Relaxed structures: BaSrZr2O6

In BaSrZr2O6, every Ba atom was replaced by Ca, Sn or Pb. Each began in the structure of BaSrZr2O6, and the atoms and the lattice relaxed within its symmetry.

CaSrZr2O6 (Amm2), unstable to distortion according to a learned potential, relaxed in PBE (VASP):
{"group": "Amm2", "cell": {"a": 8.277, "b": 5.843, "c": 6.022}, "sites": [["Ca", "2b", 0.5, 0, 0.0819], ["O", "2a", 0, 0, 0.4722], ["O", "2b", 0.5, 0, 0.4628], ["O", "8f", 0.2533, 0.2342, 0.2195], ["Sr", "2a", 0, 0, 0.0407], ["Zr", "4c", 0.2515, 0, 0.5033]]}

SnSrZr2O6 (Amm2), unstable to distortion according to a learned potential, relaxed in PBE (VASP):
{"group": "Amm2", "cell": {"a": 8.305, "b": 5.899, "c": 6.044}, "sites": [["O", "2a", 0, 0, 0.4741], ["O", "2b", 0.5, 0, 0.4469], ["O", "8f", 0.244, 0.2347, 0.2198], ["Sn", "2b", 0.5, 0, 0.09], ["Sr", "2a", 0, 0, 0.0381], ["Zr", "4c", 0.2478, 0, 0.507]]}

PbSrZr2O6 (Amm2), unstable to distortion according to a learned potential, relaxed in PBE (VASP):
{"group": "Amm2", "cell": {"a": 8.348, "b": 5.901, "c": 6.016}, "sites": [["O", "2a", 0, 0, 0.4751], ["O", "2b", 0.5, 0, 0.4601], ["O", "8f", 0.2428, 0.2376, 0.2239], ["Pb", "2b", 0.5, 0, 0.0678], ["Sr", "2a", 0, 0, 0.035], ["Zr", "4c", 0.2475, 0, 0.5043]]}

PbSrZr2O6 (Amm2), held on the lattice of BaSrZr2O6, relaxed in PBE (VASP):
{"group": "Amm2", "cell": {"a": 8.406, "b": 5.946, "c": 5.957}, "sites": [["O", "2a", 0, 0, 0.4785], ["O", "2b", 0.5, 0, 0.4621], ["O", "8f", 0.2425, 0.2371, 0.2238], ["Pb", "2b", 0.5, 0, 0.0665], ["Sr", "2a", 0, 0, 0.0323], ["Zr", "4c", 0.2472, 0, 0.5038]]}
